Relaxed structures: TaFe2

The amount of Zn in TaFe2 was varied, by putting it in place of one Fe atom (site 2 of 2) in cells of 36 and 12 atoms. In each cell the atoms and the lattice relaxed.

Zn substituting for Fe (site 2 of 2) in TaFe2 (P63/mmc), 4.17% Zn, spin-polarized, relaxed in PBEsol (VASP) (doubtful):
{"group": "P-31m", "cell": {"a": 8.158, "c": 7.772}, "sites": [["Fe", "1b", 0, 0, 0.5], ["Fe", "2c", "1/3", "2/3", 0], ["Fe", "2d", "1/3", "2/3", 0.5], ["Fe", "6k", 0, 0.1729, 0.7454], ["Fe", "12l", 0.1632, 0.4966, 0.7499], ["Ta", "6k", 0, 0.3342, 0.4358], ["Ta", "6k", 0, 0.336, 0.068], ["Zn", "1a", 0, 0, 0]]}

Zn substituting for Fe (site 2 of 2) in TaFe2 (P63/mmc), 12.5% Zn, spin-polarized, relaxed in PBEsol (VASP):
{"group": "P-3m1", "cell": {"a": 4.745, "c": 7.842}, "sites": [["Fe", "1b", 0, 0, 0.5], ["Fe", "6i", 0.1699, 0.3397, 0.2536], ["Ta", "2d", "1/3", "2/3", 0.5582], ["Ta", "2d", "1/3", "2/3", 0.9286], ["Zn", "1a", 0, 0, 0]]}

Zn substituting for Fe (site 2 of 2) in TaFe2 (P63/mmc), 12.5% Zn, spin-polarized, relaxed in revTPSS (VASP):
{"group": "P-3m1", "cell": {"a": 4.76, "c": 7.861}, "sites": [["Fe", "1b", 0, 0, 0.5], ["Fe", "6i", 0.1695, 0.339, 0.2535], ["Ta", "2d", "1/3", "2/3", 0.5608], ["Ta", "2d", "1/3", "2/3", 0.9326], ["Zn", "1a", 0, 0, 0]]}
